Relaxed structures: SnS2

Shear strain was applied to SnS2 between [1-100] and [11-20]. The strain is the decrease of the right angle between them, in hundredths of a radian. Only the atoms relaxed in the strained cells.

SnS2 (P-3m1), relaxed in HSE06+D3 (VASP):
{"group": "P-3m1", "cell": {"a": 3.648, "c": 6.08}, "sites": [["S", "2d", "1/3", "2/3", 0.2385], ["Sn", "1a", 0, 0, 0]]}

SnS2 (P-3m1), relaxed in rev-vdW-DF2 (VASP):
{"group": "P-3m1", "cell": {"a": 3.687, "c": 5.862}, "sites": [["S", "2d", "1/3", "2/3", 0.253], ["Sn", "1a", 0, 0, 0]]}

SnS2 (P-3m1), +1.2% shear strain between [1-100] and [11-20], relaxed in HSE06+D3 (VASP):
{"group": "P-1", "cell": {"a": 3.629, "b": 3.648, "c": 6.07, "alpha": 90.0, "beta": 90.0, "gamma": 119.48}, "sites": [["S", "2i", 0.3334, 0.6665, 0.7612], ["Sn", "1a", 0, 0, 0]]}

SnS2 (P-3m1), +1.2% shear strain between [1-100] and [11-20], relaxed in rev-vdW-DF2 (VASP):
{"group": "P-1", "cell": {"a": 3.668, "b": 3.687, "c": 5.862, "alpha": 90.0, "beta": 90.0, "gamma": 119.48}, "sites": [["S", "2i", 0.3334, 0.6664, 0.747], ["Sn", "1a", 0, 0, 0]]}

SnS2 (P-3m1), +1.2% shear strain between [1-100] and [11-20], relaxed in r2SCAN+D3(BJ) (VASP):
{"group": "P-1", "cell": {"a": 3.639, "b": 3.658, "c": 5.945, "alpha": 90.0, "beta": 90.0, "gamma": 119.48}, "sites": [["S", "2i", 0.3334, 0.6665, 0.7541], ["Sn", "1a", 0, 0, 0]]}

SnS2 (P-3m1), +2.4% shear strain between [1-100] and [11-20], relaxed in HSE06+D3 (VASP):
{"group": "P-1", "cell": {"a": 3.611, "b": 3.649, "c": 6.07, "alpha": 90.0, "beta": 90.0, "gamma": 118.97}, "sites": [["S", "2i", 0.3334, 0.6665, 0.7612], ["Sn", "1a", 0, 0, 0]]}

SnS2 (P-3m1), +2.4% shear strain between [1-100] and [11-20], relaxed in rev-vdW-DF2 (VASP):
{"group": "P-1", "cell": {"a": 3.649, "b": 3.687, "c": 5.862, "alpha": 90.0, "beta": 90.0, "gamma": 118.97}, "sites": [["S", "2i", 0.3334, 0.6661, 0.747], ["Sn", "1a", 0, 0, 0]]}

SnS2 (P-3m1), +2.4% shear strain between [1-100] and [11-20], relaxed in r2SCAN+D3(BJ) (VASP):
{"group": "P-1", "cell": {"a": 3.62, "b": 3.659, "c": 5.945, "alpha": 90.0, "beta": 90.0, "gamma": 118.97}, "sites": [["S", "2i", 0.3334, 0.6663, 0.7541], ["Sn", "1a", 0, 0, 0]]}

SnS2 (P-3m1), +3.6% shear strain between [1-100] and [11-20], relaxed in HSE06+D3 (VASP):
{"group": "P-1", "cell": {"a": 3.592, "b": 3.649, "c": 6.07, "alpha": 90.0, "beta": 90.0, "gamma": 118.44}, "sites": [["S", "2i", 0.3335, 0.6665, 0.7611], ["Sn", "1a", 0, 0, 0]]}

SnS2 (P-3m1), +3.6% shear strain between [1-100] and [11-20], relaxed in rev-vdW-DF2 (VASP):
{"group": "P-1", "cell": {"a": 3.63, "b": 3.688, "c": 5.862, "alpha": 90.0, "beta": 90.0, "gamma": 118.44}, "sites": [["S", "2i", 0.3335, 0.6659, 0.747], ["Sn", "1a", 0, 0, 0]]}

SnS2 (P-3m1), +3.6% shear strain between [1-100] and [11-20], relaxed in r2SCAN+D3(BJ) (VASP):
{"group": "P-1", "cell": {"a": 3.601, "b": 3.659, "c": 5.945, "alpha": 90.0, "beta": 90.0, "gamma": 118.44}, "sites": [["S", "2i", 0.3335, 0.6661, 0.754], ["Sn", "1a", 0, 0, 0]]}
